Tetragonal ZnCu2WO4 from first principles

ZnCu2WO4 was derived from MgCu2SnO4 (P4mm; itself made from SnO by substitution) by replacing Mg by Zn, then replacing Sn by W.

rev-vdW-DF2: plane-wave DFT (VASP), gave the structure

Computing times, on virtual CPUs of a shared server
Method | k-points | One run
rev-vdW-DF2 (VASP) | 9×9×5 | 1.8 min on 2 CPUs
r2SCAN (VASP) | 9×9×5 | 3.9 min on 4 CPUs
One run is the wall time to compute the 8-atom cell from scratch, at fixed geometry with those k-points, plus any analysis of its bands, orbitals and charges, which differs between methods.

The cell's proportions changed by 34% as it relaxed. A machine-learned potential finds that this structure, once disturbed, distorts and gains at least 263 meV per atom. The density of states is a broadened average over interpolated bands, and can be 20% or more from the value at the Fermi level itself.

data_ZnCu2WO4
_symmetry_space_group_name_H-M 'P4/mmm'
_symmetry_Int_Tables_number 123
_cell_length_a 3.857
_cell_length_b 3.857
_cell_length_c 5.576
_cell_angle_alpha 90
_cell_angle_beta 90
_cell_angle_gamma 90
loop_
_atom_site_label
_atom_site_fract_x
_atom_site_fract_y
_atom_site_fract_z
O1 0 0.5 0.2917
Zn1 0 0 0
Cu1 0.5 0.5 0.2251
W1 0 0 0.5

Property | rev-vdW-DF2
Formation energy (eV/atom) | −0.691
Volume per atom (Å³) | 10.37
Density of states at E_F (states/eV per atom) | 0.51

It has no band gap in rev-vdW-DF2, and the states at the Fermi level are mainly W d and Cu d.